Relaxed structures: Ge4Si

One point defect at a time was put into Ge4Si: Ge vacancy (site 1 of 4); Ge vacancy (site 4 of 4). The perfect cell has 30 atoms. Its lattice was held, and the atoms relaxed.

Ge4Si (C2/m), relaxed in PBEsol (GPAW):
{"group": "C2/m", "cell": {"a": 13.207, "b": 3.99, "c": 9.75, "beta": 119.59}, "sites": [["Ge", "4i", 0.0022, 0, 0.1279], ["Ge", "4i", 0.1, 0.5, 0.5212], ["Ge", "4i", 0.1998, 0, 0.9234], ["Ge", "4i", 0.2026, 0, 0.6732], ["Si", "4i", 0.0991, 0.5, 0.2739]]}

A neutral Ge vacancy (site 1 of 4) in Ge4Si (C2/m), 30-atom cell, spin-polarized, relaxed in PBEsol (GPAW):
29
Lattice="6.6035 -5.985 -0.0048 6.6035 5.985 -0.0048 -4.8087 0 8.4816" pbc="T T T"
Ge 3.605 -2.3 0.464
Ge 10.208 0.305 0.459
Ge 3.711 1.995 0.64
Ge 6.18 1.995 1.032
Ge 6.03 -2.004 1.094
Ge -0.573 0.009 1.099
Si 6.684 -3.99 2.324
Si 6.659 0.02 2.357
Si 6.659 3.97 2.357
Ge 2.455 -2.015 2.682
Ge 9.059 0.02 2.677
Ge 2.479 1.995 2.786
Ge 3.107 -0.035 4.047
Ge 3.107 4.026 4.047
Ge 2.964 -3.99 4.086
Ge 5.458 -3.99 4.424
Ge 5.536 0.057 4.513
Ge 5.536 3.933 4.513
Ge 6.142 -2.019 5.731
Ge -0.462 0.024 5.736
Ge 5.881 1.995 6.102
Si 1.767 -3.99 6.222
Si 1.949 0.014 6.172
Si 1.949 3.976 6.172
Ge 2.465 -1.999 7.423
Ge -4.139 0.004 7.428
Ge 2.764 1.995 7.396
Ge 4.905 -1.922 7.857
Ge -1.698 -0.073 7.862

A neutral Ge vacancy (site 4 of 4) in Ge4Si (C2/m), 30-atom cell, spin-polarized, relaxed in PBEsol (GPAW):
29
Lattice="6.6035 -5.985 -0.0048 6.6035 5.985 -0.0048 -4.8087 0 8.4816" pbc="T T T"
Ge 3.576 -1.923 0.629
Ge 10.18 -0.072 0.625
Ge 6.017 -1.999 1.064
Ge -0.587 0.004 1.069
Ge 5.719 1.995 1.09
Si 6.714 -3.99 2.266
Si 6.533 0.014 2.314
Si 6.533 3.976 2.314
Ge 2.598 1.995 2.386
Ge 2.34 -2.02 2.756
Ge 8.943 0.024 2.751
Ge 2.946 0.057 3.974
Ge 2.946 3.933 3.974
Ge 3.023 -3.99 4.063
Ge 5.517 -3.99 4.402
Ge 5.375 -0.035 4.44
Ge 5.375 4.025 4.44
Ge 6.003 1.995 5.7
Ge 6.027 -2.015 5.806
Ge -0.577 0.02 5.811
Si 1.823 0.02 6.13
Si 1.823 3.971 6.13
Si 1.797 -3.99 6.164
Ge 2.452 -2.005 7.393
Ge -4.151 0.01 7.398
Ge 2.303 1.995 7.454
Ge 4.771 1.995 7.846
Ge 4.878 -2.301 8.025
Ge -1.726 0.306 8.029
